Trigonal Cd3Be3Se4Te2 from first principles

This crystal was built from Cd3Zn3Se4Te2 (P3m1; itself made from ZnSe by substitution) by replacing Zn by Be.

r2SCAN: meta-GGA DFT (our DFT code), gave the structure
HSE06: hybrid DFT (VASP), relaxed for itself
PBEsol: plane-wave DFT (our DFT code), relaxed for itself

Computing times, on virtual CPUs of a shared AMD EPYC server
Method | k-points | One run
r2SCAN (our DFT code) | 7×7×1 | 51 s on 1 CPU
PBEsol (our DFT code) | 7×7×1 | 28 s on 1 CPU
TASK (GPAW) | 7×7×1 | not given
MVS (VASP) | 7×7×1 | not given
HSE12s (VASP) | 4×4×1 | not given
HSE06 (VASP) | 4×4×1 | not given
One run is the wall time to compute the 12-atom cell from scratch, at fixed geometry with those k-points, plus any analysis of its bands, orbitals and charges, which differs between methods. Semilocal runs correct the energies, forces and stresses of HSE06 (VASP) for a coarse k-mesh, and a single run's time leaves them out.

Spin-orbit coupling is left out of the properties listed below, though the crystal holds Te. The HSE06 k-mesh is coarse, which can put its gap about 0.1 eV off.

The crystal is trigonal (P3m1). Its primitive cell in extended XYZ format, in Å:
12
Lattice="4.0824 0 0 -2.0412 3.5355 0 0 0 20.5228" pbc="T T T"
Be 0 0 20.497
Be 2.041 1.178 6.553
Be 0 2.357 13.938
Se 0 2.357 0.611
Se 2.041 1.178 4.354
Se 2.041 1.178 14.567
Se 0 0 18.307
Cd 0 2.357 3.234
Cd 0 0 10.127
Cd 2.041 1.178 17.193
Te 0 0 7.356
Te 0 2.357 11.53

Property | r2SCAN | HSE06 | PBEsol
Band gap (eV) | 0.85 | 1.21 | 0.37
Formation energy (eV/atom) | −0.600 | −0.597 | −0.451
Volume per atom (Å³) | 24.68 | 24.60 | 24.02
Bulk modulus (GPa) | n/a | n/a | 55
Harmonic-mean electron mass (m_e) | 0.157 | n/a | 0.114
Harmonic-mean hole mass (m_e) | 0.38 | n/a | 0.29

In r2SCAN the gap is direct; the valence edge is mainly Te p; the conduction edge is mainly Cd s and Se s. TASK in the program GPAW disagrees on the band gap, giving 1.65 eV. MVS in the program VASP disagrees on the band gap, giving 1.59 eV.

At 0 K, r2SCAN finds no imaginary vibration at the zone centre.